Computed properties of BeCuP (R-3m)

The starting structure is a calculated one from the Alexandria database (agm003046046).

How was it computed?
We optimised the atoms and lattice with plane-wave r2SCAN in VASP, keeping the symmetry. We then ran the hybrid HSE06 (VASP) on the result.

Computing times, on virtual CPUs of a shared Intel Xeon server
Method | k-points | One run
r2SCAN (VASP) | 12×12×12 | 3.3 min on 6 CPUs
TASK (VASP) | 12×12×12 | 8.2 min on 2 CPUs
HSE06 (VASP) | 7×7×7 | 27 min on 16 CPUs
One run is the wall time to compute the 6-atom cell from scratch, at fixed geometry with those k-points, plus any analysis of its bands, orbitals and charges, which differs between methods.

The formation energy's elemental references include orthorhombic P. For the thermal conductivity, force constants were fitted to randomly displaced supercells, with k-meshes of their own, for the phonons' Boltzmann equation with three-phonon, four-phonon and isotope scattering. The crystal is perfect, ordered and at its 0 K volume, and conduction and scattering by electrons are left out. With r2SCAN or PBEsol, half of about 90 measured crystals came within a fifth and nine in ten within a factor of 2, not counting the softest and most anharmonic, for which no value is given. Heat that tunnels between modes is added, by Wigner's formula. Where no program gave Born charges under r2SCAN, PBEsol's were used, which in eleven tests changed a value by up to 4%. A learned potential lacks long-range dipole forces, and is typically 10 to 25% from DFT.

Where are the atoms?
The crystal is trigonal (R-3m). Its primitive cell in extended XYZ format, in Å:
6
Lattice="-1.8797 3.2558 0 1.8797 3.2558 0 -1.8797 -1.0853 -6.1336" pbc="T T T"
Be -1.88 1.085 -5.316
Be 0 4.341 -0.818
P 0 2.171 -1.398
P -1.88 3.256 -4.736
Cu 0 2.171 -3.832
Cu -1.88 3.256 -2.301

What does the calculation predict?
Band gap (eV): r2SCAN gives 1.02, HSE06 gives 1.45
Formation energy (eV/atom): r2SCAN gives −0.208
Volume per atom (Å³): r2SCAN gives 12.51
Mean lattice thermal conductivity at 300 K (W/(m K)): r2SCAN gives 4.93

In r2SCAN the gap is indirect; the valence edge is mainly P p and Cu d; the conduction edge is mainly Be s, Cu s and Cu d. In GPAW, PBEsol gives a mean lattice thermal conductivity at 300 K of 5.06 W/(m K) (while in VASP it gives 5.50 W/(m K)). The machine-learned potential PET-OMAD-S disagrees on the mean lattice thermal conductivity at 300 K, giving 3.40 W/(m K).

What is known of its stability?
At 0 K, r2SCAN finds no imaginary vibration at the zone centre.